Relaxed structures: In4NAs3

Hydrostatic pressure was applied to In4NAs3. The atoms and the lattice relaxed at each pressure.

In4NAs3 (P3m1), relaxed in AM05 (VASP):
{"group": "P3m1", "cell": {"a": 4.122, "c": 13.565}, "sites": [["As", "1b", "1/3", "2/3", 0.1859], ["As", "1c", "2/3", "1/3", 0.4534], ["As", "1c", "2/3", "1/3", 0.919], ["In", "1b", "1/3", "2/3", 0.5288], ["In", "1b", "1/3", "2/3", 0.9916], ["In", "1c", "2/3", "1/3", 0.2599], ["In", "1c", "2/3", "1/3", 0.7233], ["N", "1b", "1/3", "2/3", 0.6881]]}

In4NAs3 (P3m1), relaxed in HISS (our DFT code):
{"group": "P3m1", "cell": {"a": 4.094, "c": 13.455}, "sites": [["As", "1b", "1/3", "2/3", 0.1861], ["As", "1c", "2/3", "1/3", 0.4535], ["As", "1c", "2/3", "1/3", 0.9191], ["In", "1b", "1/3", "2/3", 0.5281], ["In", "1b", "1/3", "2/3", 0.9917], ["In", "1c", "2/3", "1/3", 0.2596], ["In", "1c", "2/3", "1/3", 0.7246], ["N", "1b", "1/3", "2/3", 0.6873]]}

In4NAs3 (P3m1), relaxed in LDA (CP2K):
{"group": "P3m1", "cell": {"a": 4.079, "c": 13.484}, "sites": [["As", "1b", "1/3", "2/3", 0.1856], ["As", "1c", "2/3", "1/3", 0.4531], ["As", "1c", "2/3", "1/3", 0.9186], ["In", "1b", "1/3", "2/3", 0.5289], ["In", "1b", "1/3", "2/3", 0.9918], ["In", "1c", "2/3", "1/3", 0.2602], ["In", "1c", "2/3", "1/3", 0.7234], ["N", "1b", "1/3", "2/3", 0.6885]]}

In4NAs3 (P3m1), at 1.5 GPa, relaxed in r2SCAN (our DFT code):
{"group": "P3m1", "cell": {"a": 4.094, "c": 13.499}, "sites": [["As", "1b", "1/3", "2/3", 0.1856], ["As", "1c", "2/3", "1/3", 0.4531], ["As", "1c", "2/3", "1/3", 0.9186], ["In", "1b", "1/3", "2/3", 0.5288], ["In", "1b", "1/3", "2/3", 0.9917], ["In", "1c", "2/3", "1/3", 0.26], ["In", "1c", "2/3", "1/3", 0.7238], ["N", "1b", "1/3", "2/3", 0.6885]]}

In4NAs3 (P3m1), at 1.5 GPa, relaxed in PBEsol (our DFT code):
{"group": "P3m1", "cell": {"a": 4.072, "c": 13.479}, "sites": [["As", "1b", "1/3", "2/3", 0.1852], ["As", "1c", "2/3", "1/3", 0.4529], ["As", "1c", "2/3", "1/3", 0.918], ["In", "1b", "1/3", "2/3", 0.5295], ["In", "1b", "1/3", "2/3", 0.9919], ["In", "1c", "2/3", "1/3", 0.2604], ["In", "1c", "2/3", "1/3", 0.723], ["N", "1b", "1/3", "2/3", 0.6891]]}

In4NAs3 (P3m1), at 1.5 GPa, relaxed in AM05 (VASP):
{"group": "P3m1", "cell": {"a": 4.086, "c": 13.482}, "sites": [["As", "1b", "1/3", "2/3", 0.1855], ["As", "1c", "2/3", "1/3", 0.4531], ["As", "1c", "2/3", "1/3", 0.9184], ["In", "1b", "1/3", "2/3", 0.5291], ["In", "1b", "1/3", "2/3", 0.9918], ["In", "1c", "2/3", "1/3", 0.2601], ["In", "1c", "2/3", "1/3", 0.7232], ["N", "1b", "1/3", "2/3", 0.6888]]}

In4NAs3 (P3m1), at 1.5 GPa, relaxed in r2SCAN+SOC (our DFT code):
{"group": "P3m1", "cell": {"a": 4.093, "c": 13.498}, "sites": [["As", "1b", "1/3", "2/3", 0.1856], ["As", "1c", "2/3", "1/3", 0.453], ["As", "1c", "2/3", "1/3", 0.9185], ["In", "1b", "1/3", "2/3", 0.5288], ["In", "1b", "1/3", "2/3", 0.9918], ["In", "1c", "2/3", "1/3", 0.26], ["In", "1c", "2/3", "1/3", 0.7238], ["N", "1b", "1/3", "2/3", 0.6885]]}

In4NAs3 (P3m1), at 1.5 GPa, relaxed in TM (VASP):
{"group": "P3m1", "cell": {"a": 4.066, "c": 13.48}, "sites": [["As", "1b", "1/3", "2/3", 0.1849], ["As", "1c", "2/3", "1/3", 0.4531], ["As", "1c", "2/3", "1/3", 0.9169], ["In", "1b", "1/3", "2/3", 0.5302], ["In", "1b", "1/3", "2/3", 0.9917], ["In", "1c", "2/3", "1/3", 0.2607], ["In", "1c", "2/3", "1/3", 0.722], ["N", "1b", "1/3", "2/3", 0.6905]]}

In4NAs3 (P3m1), at 1.5 GPa, relaxed in HSE06 (our DFT code):
{"group": "P3m1", "cell": {"a": 4.094, "c": 13.473}, "sites": [["As", "1b", "1/3", "2/3", 0.1858], ["As", "1c", "2/3", "1/3", 0.4533], ["As", "1c", "2/3", "1/3", 0.9186], ["In", "1b", "1/3", "2/3", 0.5286], ["In", "1b", "1/3", "2/3", 0.9917], ["In", "1c", "2/3", "1/3", 0.2598], ["In", "1c", "2/3", "1/3", 0.7239], ["N", "1b", "1/3", "2/3", 0.6882]]}

In4NAs3 (P3m1), at 1.5 GPa, relaxed in HISS (our DFT code):
{"group": "P3m1", "cell": {"a": 4.065, "c": 13.384}, "sites": [["As", "1b", "1/3", "2/3", 0.1858], ["As", "1c", "2/3", "1/3", 0.4533], ["As", "1c", "2/3", "1/3", 0.9188], ["In", "1b", "1/3", "2/3", 0.5283], ["In", "1b", "1/3", "2/3", 0.9918], ["In", "1c", "2/3", "1/3", 0.2597], ["In", "1c", "2/3", "1/3", 0.7246], ["N", "1b", "1/3", "2/3", 0.6877]]}

In4NAs3 (P3m1), at 1.5 GPa, relaxed in LDA (CP2K):
{"group": "P3m1", "cell": {"a": 4.046, "c": 13.41}, "sites": [["As", "1b", "1/3", "2/3", 0.1852], ["As", "1c", "2/3", "1/3", 0.4528], ["As", "1c", "2/3", "1/3", 0.918], ["In", "1b", "1/3", "2/3", 0.5292], ["In", "1b", "1/3", "2/3", 0.9919], ["In", "1c", "2/3", "1/3", 0.2604], ["In", "1c", "2/3", "1/3", 0.7233], ["N", "1b", "1/3", "2/3", 0.6891]]}

In4NAs3 (P3m1), at 3 GPa, relaxed in r2SCAN (our DFT code):
{"group": "P3m1", "cell": {"a": 4.064, "c": 13.429}, "sites": [["As", "1b", "1/3", "2/3", 0.1853], ["As", "1c", "2/3", "1/3", 0.4528], ["As", "1c", "2/3", "1/3", 0.9181], ["In", "1b", "1/3", "2/3", 0.529], ["In", "1b", "1/3", "2/3", 0.9919], ["In", "1c", "2/3", "1/3", 0.2602], ["In", "1c", "2/3", "1/3", 0.7237], ["N", "1b", "1/3", "2/3", 0.6891]]}

In4NAs3 (P3m1), at 3 GPa, relaxed in PBEsol (our DFT code):
{"group": "P3m1", "cell": {"a": 4.041, "c": 13.412}, "sites": [["As", "1b", "1/3", "2/3", 0.1848], ["As", "1c", "2/3", "1/3", 0.4526], ["As", "1c", "2/3", "1/3", 0.9174], ["In", "1b", "1/3", "2/3", 0.5298], ["In", "1b", "1/3", "2/3", 0.992], ["In", "1c", "2/3", "1/3", 0.2607], ["In", "1c", "2/3", "1/3", 0.7229], ["N", "1b", "1/3", "2/3", 0.6897]]}

In4NAs3 (P3m1), at 3 GPa, relaxed in AM05 (VASP):
{"group": "P3m1", "cell": {"a": 4.053, "c": 13.41}, "sites": [["As", "1b", "1/3", "2/3", 0.1852], ["As", "1c", "2/3", "1/3", 0.4528], ["As", "1c", "2/3", "1/3", 0.9179], ["In", "1b", "1/3", "2/3", 0.5294], ["In", "1b", "1/3", "2/3", 0.9919], ["In", "1c", "2/3", "1/3", 0.2604], ["In", "1c", "2/3", "1/3", 0.723], ["N", "1b", "1/3", "2/3", 0.6894]]}

In4NAs3 (P3m1), at 3 GPa, relaxed in r2SCAN+SOC (our DFT code):
{"group": "P3m1", "cell": {"a": 4.062, "c": 13.428}, "sites": [["As", "1b", "1/3", "2/3", 0.1852], ["As", "1c", "2/3", "1/3", 0.4528], ["As", "1c", "2/3", "1/3", 0.9181], ["In", "1b", "1/3", "2/3", 0.529], ["In", "1b", "1/3", "2/3", 0.9919], ["In", "1c", "2/3", "1/3", 0.2602], ["In", "1c", "2/3", "1/3", 0.7237], ["N", "1b", "1/3", "2/3", 0.6891]]}

In4NAs3 (P3m1), at 3 GPa, relaxed in TM (VASP):
{"group": "P3m1", "cell": {"a": 4.036, "c": 13.42}, "sites": [["As", "1b", "1/3", "2/3", 0.1844], ["As", "1c", "2/3", "1/3", 0.4528], ["As", "1c", "2/3", "1/3", 0.9163], ["In", "1b", "1/3", "2/3", 0.5307], ["In", "1b", "1/3", "2/3", 0.9918], ["In", "1c", "2/3", "1/3", 0.261], ["In", "1c", "2/3", "1/3", 0.722], ["N", "1b", "1/3", "2/3", 0.6912]]}

In4NAs3 (P3m1), at 3 GPa, relaxed in HSE06 (our DFT code):
{"group": "P3m1", "cell": {"a": 4.064, "c": 13.404}, "sites": [["As", "1b", "1/3", "2/3", 0.1855], ["As", "1c", "2/3", "1/3", 0.4531], ["As", "1c", "2/3", "1/3", 0.9182], ["In", "1b", "1/3", "2/3", 0.5289], ["In", "1b", "1/3", "2/3", 0.9918], ["In", "1c", "2/3", "1/3", 0.26], ["In", "1c", "2/3", "1/3", 0.7238], ["N", "1b", "1/3", "2/3", 0.6888]]}

In4NAs3 (P3m1), at 3 GPa, relaxed in HISS (our DFT code):
{"group": "P3m1", "cell": {"a": 4.038, "c": 13.322}, "sites": [["As", "1b", "1/3", "2/3", 0.1855], ["As", "1c", "2/3", "1/3", 0.453], ["As", "1c", "2/3", "1/3", 0.9185], ["In", "1b", "1/3", "2/3", 0.5285], ["In", "1b", "1/3", "2/3", 0.9919], ["In", "1c", "2/3", "1/3", 0.2598], ["In", "1c", "2/3", "1/3", 0.7246], ["N", "1b", "1/3", "2/3", 0.6882]]}

In4NAs3 (P3m1), at 3 GPa, relaxed in LDA (CP2K):
{"group": "P3m1", "cell": {"a": 4.017, "c": 13.346}, "sites": [["As", "1b", "1/3", "2/3", 0.1849], ["As", "1c", "2/3", "1/3", 0.4526], ["As", "1c", "2/3", "1/3", 0.9175], ["In", "1b", "1/3", "2/3", 0.5295], ["In", "1b", "1/3", "2/3", 0.9921], ["In", "1c", "2/3", "1/3", 0.2606], ["In", "1c", "2/3", "1/3", 0.7232], ["N", "1b", "1/3", "2/3", 0.6896]]}

In4NAs3 (P3m1), at 4.5 GPa, relaxed in r2SCAN (our DFT code):
{"group": "P3m1", "cell": {"a": 4.036, "c": 13.366}, "sites": [["As", "1b", "1/3", "2/3", 0.1849], ["As", "1c", "2/3", "1/3", 0.4526], ["As", "1c", "2/3", "1/3", 0.9177], ["In", "1b", "1/3", "2/3", 0.5293], ["In", "1b", "1/3", "2/3", 0.992], ["In", "1c", "2/3", "1/3", 0.2603], ["In", "1c", "2/3", "1/3", 0.7236], ["N", "1b", "1/3", "2/3", 0.6896]]}

In4NAs3 (P3m1), at 4.5 GPa, relaxed in PBEsol (our DFT code):
{"group": "P3m1", "cell": {"a": 4.011, "c": 13.352}, "sites": [["As", "1b", "1/3", "2/3", 0.1844], ["As", "1c", "2/3", "1/3", 0.4524], ["As", "1c", "2/3", "1/3", 0.9169], ["In", "1b", "1/3", "2/3", 0.5301], ["In", "1b", "1/3", "2/3", 0.9922], ["In", "1c", "2/3", "1/3", 0.2609], ["In", "1c", "2/3", "1/3", 0.7228], ["N", "1b", "1/3", "2/3", 0.6902]]}

In4NAs3 (P3m1), at 4.5 GPa, relaxed in AM05 (VASP):
{"group": "P3m1", "cell": {"a": 4.023, "c": 13.348}, "sites": [["As", "1b", "1/3", "2/3", 0.1848], ["As", "1c", "2/3", "1/3", 0.4526], ["As", "1c", "2/3", "1/3", 0.9174], ["In", "1b", "1/3", "2/3", 0.5297], ["In", "1b", "1/3", "2/3", 0.992], ["In", "1c", "2/3", "1/3", 0.2606], ["In", "1c", "2/3", "1/3", 0.7229], ["N", "1b", "1/3", "2/3", 0.69]]}

In4NAs3 (P3m1), at 4.5 GPa, relaxed in r2SCAN+SOC (our DFT code):
{"group": "P3m1", "cell": {"a": 4.034, "c": 13.365}, "sites": [["As", "1b", "1/3", "2/3", 0.1849], ["As", "1c", "2/3", "1/3", 0.4526], ["As", "1c", "2/3", "1/3", 0.9177], ["In", "1b", "1/3", "2/3", 0.5293], ["In", "1b", "1/3", "2/3", 0.992], ["In", "1c", "2/3", "1/3", 0.2604], ["In", "1c", "2/3", "1/3", 0.7236], ["N", "1b", "1/3", "2/3", 0.6896]]}

In4NAs3 (P3m1), at 4.5 GPa, relaxed in TM (VASP):
{"group": "P3m1", "cell": {"a": 4.005, "c": 13.372}, "sites": [["As", "1b", "1/3", "2/3", 0.1839], ["As", "1c", "2/3", "1/3", 0.4524], ["As", "1c", "2/3", "1/3", 0.9158], ["In", "1b", "1/3", "2/3", 0.5311], ["In", "1b", "1/3", "2/3", 0.992], ["In", "1c", "2/3", "1/3", 0.2611], ["In", "1c", "2/3", "1/3", 0.7221], ["N", "1b", "1/3", "2/3", 0.6916]]}

In4NAs3 (P3m1), at 4.5 GPa, relaxed in HSE06 (our DFT code):
{"group": "P3m1", "cell": {"a": 4.036, "c": 13.343}, "sites": [["As", "1b", "1/3", "2/3", 0.1851], ["As", "1c", "2/3", "1/3", 0.4529], ["As", "1c", "2/3", "1/3", 0.9178], ["In", "1b", "1/3", "2/3", 0.5291], ["In", "1b", "1/3", "2/3", 0.9919], ["In", "1c", "2/3", "1/3", 0.2601], ["In", "1c", "2/3", "1/3", 0.7237], ["N", "1b", "1/3", "2/3", 0.6893]]}

In4NAs3 (P3m1), at 4.5 GPa, relaxed in HISS (our DFT code):
{"group": "P3m1", "cell": {"a": 4.013, "c": 13.265}, "sites": [["As", "1b", "1/3", "2/3", 0.1853], ["As", "1c", "2/3", "1/3", 0.4528], ["As", "1c", "2/3", "1/3", 0.9181], ["In", "1b", "1/3", "2/3", 0.5287], ["In", "1b", "1/3", "2/3", 0.992], ["In", "1c", "2/3", "1/3", 0.26], ["In", "1c", "2/3", "1/3", 0.7245], ["N", "1b", "1/3", "2/3", 0.6886]]}

In4NAs3 (P3m1), at 4.5 GPa, relaxed in LDA (CP2K):
{"group": "P3m1", "cell": {"a": 3.989, "c": 13.289}, "sites": [["As", "1b", "1/3", "2/3", 0.1845], ["As", "1c", "2/3", "1/3", 0.4524], ["As", "1c", "2/3", "1/3", 0.9171], ["In", "1b", "1/3", "2/3", 0.5298], ["In", "1b", "1/3", "2/3", 0.9922], ["In", "1c", "2/3", "1/3", 0.2609], ["In", "1c", "2/3", "1/3", 0.7231], ["N", "1b", "1/3", "2/3", 0.6901]]}

In4NAs3 (P3m1), at 6 GPa, relaxed in r2SCAN (our DFT code):
{"group": "P3m1", "cell": {"a": 4.01, "c": 13.311}, "sites": [["As", "1b", "1/3", "2/3", 0.1846], ["As", "1c", "2/3", "1/3", 0.4524], ["As", "1c", "2/3", "1/3", 0.9172], ["In", "1b", "1/3", "2/3", 0.5295], ["In", "1b", "1/3", "2/3", 0.9921], ["In", "1c", "2/3", "1/3", 0.2605], ["In", "1c", "2/3", "1/3", 0.7235], ["N", "1b", "1/3", "2/3", 0.6901]]}

In4NAs3 (P3m1), at 6 GPa, relaxed in PBEsol (our DFT code):
{"group": "P3m1", "cell": {"a": 3.984, "c": 13.301}, "sites": [["As", "1b", "1/3", "2/3", 0.1841], ["As", "1c", "2/3", "1/3", 0.4521], ["As", "1c", "2/3", "1/3", 0.9164], ["In", "1b", "1/3", "2/3", 0.5305], ["In", "1b", "1/3", "2/3", 0.9924], ["In", "1c", "2/3", "1/3", 0.2612], ["In", "1c", "2/3", "1/3", 0.7227], ["N", "1b", "1/3", "2/3", 0.6907]]}

In4NAs3 (P3m1), at 6 GPa, relaxed in AM05 (VASP):
{"group": "P3m1", "cell": {"a": 3.995, "c": 13.293}, "sites": [["As", "1b", "1/3", "2/3", 0.1844], ["As", "1c", "2/3", "1/3", 0.4524], ["As", "1c", "2/3", "1/3", 0.9169], ["In", "1b", "1/3", "2/3", 0.53], ["In", "1b", "1/3", "2/3", 0.9922], ["In", "1c", "2/3", "1/3", 0.2608], ["In", "1c", "2/3", "1/3", 0.7228], ["N", "1b", "1/3", "2/3", 0.6905]]}

In4NAs3 (P3m1), at 6 GPa, relaxed in r2SCAN+SOC (our DFT code):
{"group": "P3m1", "cell": {"a": 4.008, "c": 13.309}, "sites": [["As", "1b", "1/3", "2/3", 0.1846], ["As", "1c", "2/3", "1/3", 0.4524], ["As", "1c", "2/3", "1/3", 0.9172], ["In", "1b", "1/3", "2/3", 0.5295], ["In", "1b", "1/3", "2/3", 0.9922], ["In", "1c", "2/3", "1/3", 0.2605], ["In", "1c", "2/3", "1/3", 0.7235], ["N", "1b", "1/3", "2/3", 0.69]]}

In4NAs3 (P3m1), at 6 GPa, relaxed in TM (VASP):
{"group": "P3m1", "cell": {"a": 3.978, "c": 13.326}, "sites": [["As", "1b", "1/3", "2/3", 0.1836], ["As", "1c", "2/3", "1/3", 0.4521], ["As", "1c", "2/3", "1/3", 0.9153], ["In", "1b", "1/3", "2/3", 0.5313], ["In", "1b", "1/3", "2/3", 0.9924], ["In", "1c", "2/3", "1/3", 0.2614], ["In", "1c", "2/3", "1/3", 0.722], ["N", "1b", "1/3", "2/3", 0.6919]]}

In4NAs3 (P3m1), at 6 GPa, relaxed in HSE06 (our DFT code):
{"group": "P3m1", "cell": {"a": 4.01, "c": 13.288}, "sites": [["As", "1b", "1/3", "2/3", 0.1848], ["As", "1c", "2/3", "1/3", 0.4526], ["As", "1c", "2/3", "1/3", 0.9174], ["In", "1b", "1/3", "2/3", 0.5294], ["In", "1b", "1/3", "2/3", 0.9921], ["In", "1c", "2/3", "1/3", 0.2603], ["In", "1c", "2/3", "1/3", 0.7237], ["N", "1b", "1/3", "2/3", 0.6897]]}

In4NAs3 (P3m1), at 6 GPa, relaxed in HISS (our DFT code):
{"group": "P3m1", "cell": {"a": 3.989, "c": 13.213}, "sites": [["As", "1b", "1/3", "2/3", 0.185], ["As", "1c", "2/3", "1/3", 0.4526], ["As", "1c", "2/3", "1/3", 0.9178], ["In", "1b", "1/3", "2/3", 0.5289], ["In", "1b", "1/3", "2/3", 0.9922], ["In", "1c", "2/3", "1/3", 0.2601], ["In", "1c", "2/3", "1/3", 0.7244], ["N", "1b", "1/3", "2/3", 0.689]]}

In4NAs3 (P3m1), at 6 GPa, relaxed in LDA (CP2K):
{"group": "P3m1", "cell": {"a": 3.964, "c": 13.239}, "sites": [["As", "1b", "1/3", "2/3", 0.1842], ["As", "1c", "2/3", "1/3", 0.4522], ["As", "1c", "2/3", "1/3", 0.9166], ["In", "1b", "1/3", "2/3", 0.53], ["In", "1b", "1/3", "2/3", 0.9924], ["In", "1c", "2/3", "1/3", 0.2611], ["In", "1c", "2/3", "1/3", 0.7229], ["N", "1b", "1/3", "2/3", 0.6906]]}
